Relaxed structures: Pt4Cu3Al3

One point defect at a time was put into Pt4Cu3Al3: Cu vacancy (next to 2 Al, 4 Cu and 5 Pt); Pt vacancy (next to 3 Al, 5 Cu and 3 Pt). The perfect cell has 30 atoms. Its lattice was held, and the atoms relaxed.

Pt4Cu3Al3 (P1), relaxed in r2SCAN:
30
Lattice="5.1572 -4.1139 0.0032 0.0042 4.1137 7.2868 -5.1571 -8.2276 -0.003" pbc="T T T"
Al -1.818 -6.171 1.139
Al 3.339 -6.171 1.142
Al 3.339 -2.058 1.142
Pt -4.255 -6.17 1.253
Pt 0.902 -6.17 1.256
Pt 0.902 -2.057 1.256
Pt -0.885 -8.228 2.341
Pt -0.886 -4.114 2.341
Pt 4.272 -4.114 2.344
Al -3.342 -8.227 2.559
Al -3.342 -4.113 2.559
Al 1.815 -4.113 2.562
Cu -0.053 -6.17 3.656
Cu -0.053 -2.056 3.655
Cu 5.104 -2.056 3.659
Pt 0.78 -8.227 4.841
Cu -1.853 -4.114 4.849
Pt 0.78 -4.113 4.841
Pt 0.78 0.001 4.841
Cu 3.305 -4.115 4.852
Cu 3.305 -0.001 4.852
Cu -3.283 -6.171 6.041
Cu -3.283 -2.057 6.041
Cu 1.874 -2.057 6.044
Pt -0.776 -6.172 6.124
Pt -0.777 -2.058 6.124
Pt -0.777 2.056 6.124
Al -5.119 -4.114 7.263
Al 0.038 -4.114 7.266
Al 0.038 -0.001 7.266

Pt4Cu3Al3 (P1), relaxed in PBEsol:
30
Lattice="5.1308 -4.1032 -0.0103 -0.015 4.1029 7.273 -5.1304 -8.2061 0.0106" pbc="T T T"
Al -1.818 -6.155 1.124
Al 3.313 -6.155 1.113
Al 3.313 -2.052 1.113
Pt -4.254 -6.154 1.27
Pt 0.876 -6.154 1.26
Pt 0.876 -2.051 1.26
Pt -0.872 -8.206 2.34
Pt -0.872 -4.103 2.34
Pt 4.259 -4.103 2.33
Al -3.323 -4.102 2.582
Al 1.807 -4.102 2.572
Al 1.807 0.001 2.572
Cu -0.077 -6.154 3.649
Cu -0.077 -2.051 3.649
Cu 5.053 -2.051 3.638
Pt 0.746 -8.206 4.833
Cu -1.866 -4.104 4.847
Pt 0.746 -4.103 4.832
Cu 3.264 -4.104 4.836
Pt 0.746 0 4.832
Cu 3.264 -0.001 4.836
Cu -3.279 -6.155 6.038
Cu -3.279 -2.051 6.038
Cu 1.852 -2.052 6.027
Pt -0.779 -6.156 6.102
Pt -0.779 -2.053 6.102
Pt -0.779 2.051 6.102
Al -5.081 -4.103 7.261
Al 0.05 -4.104 7.25
Al 0.05 -0.001 7.25

A neutral Cu vacancy (next to 2 Al, 4 Cu and 5 Pt) in Pt4Cu3Al3 (P1), 30-atom cell, relaxed in r2SCAN:
29
Lattice="5.1572 -4.1139 0.0032 0.0042 4.1137 7.2868 -5.1571 -8.2276 -0.003" pbc="T T T"
Al 3.346 -6.164 1.133
Al 3.348 -2.063 1.142
Pt -4.239 -6.186 1.247
Al -1.804 -6.172 1.152
Pt 0.907 -6.157 1.253
Pt 0.913 -2.052 1.265
Pt -0.861 -8.24 2.324
Pt -0.888 -4.099 2.343
Pt 4.295 -4.115 2.344
Al -3.306 -8.233 2.599
Al -3.344 -4.105 2.562
Al 1.831 -4.112 2.56
Cu -0.089 -6.166 3.642
Cu -0.036 -2.051 3.664
Cu 0.005 2.049 3.653
Pt 0.71 -8.212 4.832
Pt 0.767 -4.122 4.827
Cu -1.894 -4.121 4.855
Cu 3.303 -4.117 4.85
Pt 0.78 -0.004 4.856
Cu -3.301 -6.125 6.047
Cu -3.289 -2.062 6.036
Pt -0.789 -6.158 6.119
Pt -0.778 -2.065 6.132
Cu 1.866 -2.097 6.051
Pt -0.785 2.048 6.112
Al -5.14 -4.115 7.25
Al 0.054 -4.128 7.261
Al 0.036 0.015 7.268

A neutral Cu vacancy (next to 2 Al, 4 Cu and 5 Pt) in Pt4Cu3Al3 (P1), 30-atom cell, relaxed in PBEsol:
29
Lattice="5.1308 -4.1032 -0.0103 -0.015 4.1029 7.273 -5.1304 -8.2061 0.0106" pbc="T T T"
Al -1.804 -6.157 1.136
Al 3.319 -6.145 1.104
Al 3.321 -2.059 1.11
Pt -4.236 -6.172 1.263
Pt 0.882 -6.142 1.258
Pt 0.888 -2.045 1.269
Pt -0.844 -8.222 2.316
Pt -0.875 -4.085 2.343
Pt 4.283 -4.103 2.332
Al -3.325 -4.094 2.587
Al 1.824 -4.102 2.567
Al 1.848 -0.005 2.62
Cu -0.127 -6.152 3.632
Cu -0.012 2.043 3.646
Cu -0.052 -2.043 3.659
Pt 0.671 -8.188 4.819
Pt 0.731 -4.117 4.814
Cu 3.264 -4.107 4.835
Cu -1.91 -4.109 4.856
Pt 0.752 -0.003 4.855
Cu -3.301 -6.099 6.047
Cu -3.287 -2.058 6.033
Cu 1.841 -2.1 6.037
Pt -0.795 -6.146 6.097
Pt -0.781 -2.06 6.109
Pt -0.792 2.046 6.089
Al -5.101 -4.105 7.248
Al 0.073 -4.119 7.24
Al 0.037 0.017 7.254

A neutral Pt vacancy (next to 3 Al, 5 Cu and 3 Pt) in Pt4Cu3Al3 (P1), 30-atom cell, relaxed in r2SCAN:
29
Lattice="5.1572 -4.1139 0.0032 0.0042 4.1137 7.2868 -5.1571 -8.2276 -0.003" pbc="T T T"
Al -1.751 -6.163 1.132
Al 3.371 -2.108 1.064
Pt 0.995 -6.154 1.154
Al -1.75 -2.099 1.342
Pt 0.833 -2.105 1.293
Pt -4.203 -6.205 1.376
Pt -0.824 -8.285 2.307
Pt 4.303 -4.101 2.335
Pt -0.825 -4.166 2.36
Al -3.279 -8.227 2.549
Al -3.301 -4.141 2.611
Al 1.835 -4.139 2.561
Cu 0.171 -6.295 3.636
Cu 3.367 -2.036 3.808
Cu 0.628 -1.7 3.928
Pt 0.539 0.919 4.582
Pt 0.521 -8.648 4.772
Cu -1.933 -4.225 4.833
Pt 0.749 -4.119 4.821
Cu 3.306 -4.262 4.907
Cu 3.028 0.145 4.915
Cu -3.252 -2.197 5.926
Cu 2.053 -2.147 6.033
Pt -0.678 -6.278 6.077
Pt -0.728 -2.096 6.136
Cu -3.194 -6.046 6.243
Al 0.408 0.027 6.939
Al -4.855 -4.142 7.226
Al 0.144 -4.196 7.252

A neutral Pt vacancy (next to 3 Al, 5 Cu and 3 Pt) in Pt4Cu3Al3 (P1), 30-atom cell, relaxed in PBEsol (doubtful: a reported test of magnetic order or of stability may not show what is said of it):
29
Lattice="5.1308 -4.1032 -0.0103 -0.015 4.1029 7.273 -5.1304 -8.2061 0.0106" pbc="T T T"
Al 3.353 -2.112 1.04
Al -1.76 -6.126 1.127
Pt 0.952 -6.124 1.143
Al -1.751 -2.106 1.264
Pt 0.825 -2.116 1.301
Pt -4.208 -6.195 1.438
Pt -0.817 -8.255 2.299
Pt 4.278 -4.112 2.313
Pt -0.823 -4.138 2.386
Al -3.258 -8.225 2.574
Al 1.825 -4.151 2.573
Al -3.292 -4.102 2.646
Cu 0.164 -6.272 3.624
Cu 3.335 -2.027 3.777
Cu 0.594 -1.691 3.929
Pt 0.525 0.957 4.52
Pt 0.476 -8.62 4.763
Pt 0.723 -4.106 4.817
Cu -1.948 -4.208 4.854
Cu 3.289 -4.246 4.895
Cu 2.969 0.119 4.947
Cu -3.252 -2.185 5.919
Pt -0.687 -6.267 6.049
Cu 2.043 -2.152 6.024
Pt -0.736 -2.102 6.122
Cu -3.198 -6.02 6.241
Al 0.45 0.035 6.862
Al 0.162 -4.204 7.242
Al -4.828 -4.136 7.228
